ZrTaSi3C5 (Cm)

This crystal was modelled from Ti2Si3C5 (Cm; itself made from SiC by substitution) by replacing 50% of the Ti by Ta in an ordered pattern, then replacing Ti by Zr.

Structure relaxed by r2SCAN in the program VASP. Relaxed separately: PBEsol (VASP) and the machine-learned potential SevenNet-l3i5.

Computing times, on virtual CPUs of a shared AMD EPYC server
Method | k-points | One run
r2SCAN (VASP) | 10×10×10 | 2.8 min on 12 CPUs
PBEsol (VASP) | 10×10×10 | 2.3 min on 8 CPUs
SevenNet-l3i5 | n/a | under 1 s on 1 CPU
One run is the wall time to compute the 10-atom cell from scratch, at fixed geometry with those k-points, plus any analysis of its bands, orbitals and charges, which differs between methods.

The formation energy's elemental references include diamond-cubic C. The density of states is a broadened average over interpolated bands, and can be 20% or more from the value at the Fermi level itself.

The crystal is monoclinic (Cm). Its primitive cell in extended XYZ format, in Å:
10
Lattice="0 -3.2208 0 -2.5883 1.6104 -4.6024 5.6074 1.6104 -4.6522" pbc="T T T"
C 5.35 -1.61 -4.609
C 0.463 0 -5.57
C 2.954 1.61 -6.554
C 0.059 -1.61 -2.512
C 2.923 0 -3.844
Si 2.256 1.61 -8.336
Si 2.334 0 -5.646
Si -0.707 0 -1.775
Ta 2.136 -1.61 -2.793
Zr -0.623 1.61 -4.645

Property | r2SCAN | PBEsol | SevenNet-l3i5
Formation energy (eV/atom) | −0.113 | 0.002 | −0.076
Volume per atom (Å³) | 12.19 | 12.09 | 12.27
Bulk modulus (GPa) | n/a | n/a | 159
Density of states at E_F (states/eV per atom) | 0.18 | 0.22 | n/a

It has no band gap in r2SCAN, and the states at the Fermi level are mainly Ta d and Zr d.

At 0 K, SevenNet-l3i5 finds no imaginary vibration in a supercell of 80 atoms.